Monoclinic Sr6Ca3La5 from first principles

This crystal was modelled from Sr3Ca4 (R3m; itself made from Ca by substitution) by replacing 62.5% of the Ca by La in an ordered pattern.

Structure relaxed by PBEsol in the program Quantum ESPRESSO. Relaxed separately: the machine-learned potential PET-OMAD-S.

Computing times, on virtual CPUs of a shared server
Method | k-points | One run
PBEsol (Quantum ESPRESSO) | 8×4×1 | 5.3 min on 8 CPUs
MS2 (GPAW) | 8×4×1 | not given
PET-OMAD-S | n/a | under 1 s on 1 CPU
One run is the wall time to compute the 14-atom cell from scratch, at fixed geometry with those k-points, plus any analysis of its bands, orbitals and charges, which differs between methods.

The density of states is a broadened average over interpolated bands, and can be 20% or more from the value at the Fermi level itself.

data_Sr6Ca3La5
_symmetry_space_group_name_H-M 'Pm'
_symmetry_Int_Tables_number 6
_cell_length_a 6.825
_cell_length_b 3.835
_cell_length_c 22.535
_cell_angle_alpha 90
_cell_angle_beta 93.77
_cell_angle_gamma 90
loop_
_atom_site_label
_atom_site_fract_x
_atom_site_fract_y
_atom_site_fract_z
La1 0.9695 0 0.0152
Ca1 0.485 0.5 0.0102
La2 0.7161 0 0.1439
Ca2 0.215 0.5 0.1441
Ca3 0.9441 0.5 0.2784
La3 0.4582 0 0.2734
La4 0.8595 0 0.5674
La5 0.3604 0.5 0.5673
Sr1 0.1566 0 0.4241
Sr2 0.6507 0.5 0.4231
Sr3 0.0651 0.5 0.7097
Sr4 0.5645 0 0.71
Sr5 0.2746 0 0.866
Sr6 0.7807 0.5 0.8671

Property | Method and value
Formation energy (eV/atom) | PBEsol gives 0.130, PET-OMAD-S gives 0.139
Volume per atom (Å³) | PBEsol gives 42.03, PET-OMAD-S gives 42.24
Density of states within 0.4 eV of E_F (states/eV per atom) | PBEsol gives 1.60

It has no band gap in PBEsol, and the states at the Fermi level are mainly La d and Sr d.

At 0 K, PET-OMAD-S finds a vibration that is very soft or unstable. In PBEsol it is unstable against its elements.